Relaxed structures: Nb2CS2

In a sheet of Nb2CS2, one Nb atom in 14 was replaced by In, Sb or Ta. All runs used one cell of 35 atoms, in which the atoms and the in-plane lattice relaxed.

A sheet of Nb2CS2, relaxed in LDA (Quantum ESPRESSO):
35
Lattice="6.4434 5.5801 0 -8.0542 2.7901 0 0 0 18.6485" pbc="T T F"
S -1.611 0.93 6.515
S -6.443 3.72 6.515
S -3.222 3.72 6.515
S 0 3.72 6.515
S 3.222 3.72 6.515
S -1.611 6.51 6.515
S 1.611 6.51 6.515
Nb -3.222 1.86 8.144
Nb 0 1.86 8.144
Nb -4.833 4.65 8.144
Nb -1.611 4.65 8.144
Nb 1.611 4.65 8.144
Nb 4.833 4.65 8.144
Nb 0 7.44 8.144
C 0 0 9.324
C -4.833 2.79 9.324
C -1.611 2.79 9.324
C 1.611 2.79 9.324
C -3.222 5.58 9.324
C 0 5.58 9.324
C 3.222 5.58 9.324
Nb -1.611 0.93 10.505
Nb -6.443 3.72 10.505
Nb -3.222 3.72 10.505
Nb 0 3.72 10.505
Nb 3.222 3.72 10.505
Nb -1.611 6.51 10.505
Nb 1.611 6.51 10.505
S -3.222 1.86 12.134
S 0 1.86 12.134
S -4.833 4.65 12.134
S -1.611 4.65 12.134
S 1.611 4.65 12.134
S 4.833 4.65 12.134
S 0 7.44 12.134

In substituting for Nb in a sheet of Nb2CS2, 1 in 14, relaxed in LDA (Quantum ESPRESSO):
35
Lattice="6.4867 5.6176 0 -8.1083 2.8088 0 0 0 18.6485" pbc="T T F"
S -1.589 0.935 6.499
S -6.487 3.745 6.547
S -3.26 3.744 6.522
S 0.009 3.731 6.522
S 3.226 3.718 6.499
S -1.614 6.568 6.522
S 1.607 6.583 6.499
Nb -3.187 1.829 8.1
Nb -1.622 4.681 8.093
Nb 4.799 4.654 8.1
Nb 1.631 4.752 8.1
Nb 0.017 1.863 8.172
Nb -4.882 4.671 8.172
Nb -0.001 7.51 8.172
C -4.856 2.807 9.312
C -1.616 2.804 9.293
C 1.619 2.818 9.312
C -3.251 5.615 9.293
C 0.002 5.625 9.293
C 3.243 5.618 9.274
C -1.628 8.42 9.312
Nb -1.676 0.918 10.472
Nb -3.189 3.741 10.467
Nb -0.024 3.795 10.467
Nb 3.254 3.801 10.472
Nb -1.653 6.509 10.467
Nb 1.665 6.516 10.472
In -6.487 3.745 10.966
S -3.248 1.878 12.093
S -1.622 4.681 12.125
S 1.619 4.675 12.093
S 4.872 4.682 12.093
S -0.204 1.989 12.187
S -4.662 4.799 12.187
S 0.001 7.255 12.187

Sb substituting for Nb in a sheet of Nb2CS2, 1 in 14, relaxed in LDA (Quantum ESPRESSO):
35
Lattice="6.4959 5.6256 0 -8.1198 2.8128 0 0 0 18.6485" pbc="T T F"
S -1.601 0.936 6.505
S -3.259 3.742 6.514
S 0.013 3.745 6.514
S 3.235 3.732 6.505
S -6.496 3.75 6.542
S -1.626 6.577 6.514
S 1.614 6.584 6.505
Nb -3.204 1.837 8.098
Nb -1.624 4.688 8.087
Nb 1.635 4.746 8.098
Nb 4.817 4.669 8.098
Nb 0.003 1.879 8.154
Nb -4.87 4.683 8.154
Nb -0.005 7.501 8.154
C -8.091 2.828 9.35
C -4.9 2.831 9.35
C -1.614 2.805 9.285
C 1.622 2.78 9.35
C -3.26 5.621 9.285
C 0.001 5.638 9.285
C 3.248 5.626 9.255
Nb -1.694 0.907 10.468
Nb -3.168 3.739 10.458
Nb -0.03 3.825 10.458
Nb 3.257 3.826 10.468
Nb -1.674 6.5 10.458
Nb 1.685 6.518 10.468
Sb -6.496 3.75 10.991
S -3.265 1.878 12.089
S -1.624 4.688 12.124
S 1.629 4.672 12.089
S 4.883 4.701 12.089
S -0.215 2.001 12.193
S -4.656 4.811 12.193
S -0.001 7.252 12.193

Ta substituting for Nb in a sheet of Nb2CS2, 1 in 14, relaxed in LDA (Quantum ESPRESSO):
35
Lattice="6.444 5.5807 0 -8.055 2.7903 0 0 0 18.6485" pbc="T T F"
S -1.613 0.931 6.515
S -6.444 3.72 6.518
S -3.222 3.718 6.515
S 0.002 3.721 6.515
S 3.224 3.721 6.515
S -1.613 6.512 6.515
S 1.611 6.509 6.515
Nb -3.227 1.858 8.146
Nb -0.006 1.864 8.143
Nb 1.616 4.648 8.146
Nb -4.827 4.654 8.143
Nb -1.611 4.651 8.139
Nb 4.833 4.656 8.146
Nb 0 7.434 8.143
C -8.045 2.797 9.333
C -4.843 2.796 9.333
C -1.612 2.791 9.322
C 1.612 2.779 9.333
C -3.221 5.581 9.322
C 0 5.58 9.322
C 3.222 5.581 9.323
Nb -1.618 0.927 10.504
Ta -6.444 3.72 10.514
Nb -3.213 3.718 10.501
Nb -0.003 3.729 10.501
Nb 3.223 3.729 10.504
Nb -1.617 6.504 10.501
Nb 1.618 6.506 10.504
S -3.221 1.86 12.134
S 0.004 1.858 12.127
S -4.837 4.648 12.127
S 4.832 4.65 12.134
S -1.611 4.651 12.135
S 1.611 4.652 12.134
S -0.001 7.445 12.127
